Relaxed structures: Sr2AuZn3

In Sr2AuZn3, every Zn atom was replaced by Cd or Hg. Each began in the structure of Sr2AuZn3, and the atoms and the lattice relaxed within its symmetry.

Sr2AuZn3 (Imm2), relaxed in WC (SIESTA):
{"group": "Imm2", "cell": {"a": 4.508, "b": 8.149, "c": 7.792}, "sites": [["Au", "2a", 0, 0, 0.6185], ["Sr", "4d", 0, 0.2525, 0.9528], ["Zn", "2a", 0, 0, 0.2783], ["Zn", "2b", 0, 0.5, 0.2936], ["Zn", "2b", 0, 0.5, 0.6212]]}

Sr2AuCd3 (Imm2), relaxed in PBEsol (VASP):
{"group": "Imm2", "cell": {"a": 4.895, "b": 7.908, "c": 8.458}, "sites": [["Au", "2b", 0, 0.5, 0.6206], ["Cd", "2a", 0, 0, 0.2821], ["Cd", "2a", 0, 0, 0.6191], ["Cd", "2b", 0, 0.5, 0.29], ["Sr", "4d", 0, 0.2479, 0.9527]]}

Sr2AuCd3 (Imm2), relaxed in WC (SIESTA):
{"group": "Imm2", "cell": {"a": 4.892, "b": 7.789, "c": 8.459}, "sites": [["Au", "2a", 0, 0, 0.6201], ["Cd", "2a", 0, 0, 0.2888], ["Cd", "2b", 0, 0.5, 0.2832], ["Cd", "2b", 0, 0.5, 0.6195], ["Sr", "4d", 0, 0.2519, 0.9528]]}

Sr2AuHg3 (Imm2), relaxed in PBEsol (VASP):
{"group": "Imm2", "cell": {"a": 4.93, "b": 7.698, "c": 8.492}, "sites": [["Au", "2a", 0, 0, 0.6221], ["Hg", "2a", 0, 0, 0.292], ["Hg", "2b", 0, 0.5, 0.28], ["Hg", "2b", 0, 0.5, 0.6182], ["Sr", "4d", 0, 0.251, 0.9524]]}

Sr2AuHg3 (Imm2), relaxed in WC (SIESTA):
{"group": "Imm2", "cell": {"a": 4.853, "b": 7.59, "c": 8.407}, "sites": [["Au", "2b", 0, 0.5, 0.6202], ["Hg", "2a", 0, 0, 0.2838], ["Hg", "2a", 0, 0, 0.619], ["Hg", "2b", 0, 0.5, 0.2885], ["Sr", "4d", 0, 0.249, 0.9528]]}

Sr2AuHg3 (Imm2), held on the lattice of Sr2AuZn3, relaxed in r2SCAN (VASP):
{"group": "Imm2", "cell": {"a": 4.527, "b": 8.513, "c": 7.79}, "sites": [["Au", "2b", 0, 0.5, 0.6218], ["Hg", "2a", 0, 0, 0.282], ["Hg", "2a", 0, 0, 0.6186], ["Hg", "2b", 0, 0.5, 0.2895], ["Sr", "4d", 0, 0.2483, 0.9526]]}

Sr2AuHg3 (Imm2), held on the lattice of Sr2AuZn3, relaxed in PBEsol (VASP):
{"group": "Imm2", "cell": {"a": 4.501, "b": 8.293, "c": 7.757}, "sites": [["Au", "2b", 0, 0.5, 0.6216], ["Hg", "2a", 0, 0, 0.2821], ["Hg", "2a", 0, 0, 0.6184], ["Hg", "2b", 0, 0.5, 0.2897], ["Sr", "4d", 0, 0.2485, 0.9526]]}

Sr2AuHg3 (Imm2), held on the lattice of Sr2AuZn3, relaxed in WC (SIESTA):
{"group": "Imm2", "cell": {"a": 4.509, "b": 8.149, "c": 7.791}, "sites": [["Au", "2a", 0, 0, 0.6209], ["Hg", "2a", 0, 0, 0.2887], ["Hg", "2b", 0, 0.5, 0.2833], ["Hg", "2b", 0, 0.5, 0.6187], ["Sr", "4d", 0, 0.2513, 0.9527]]}
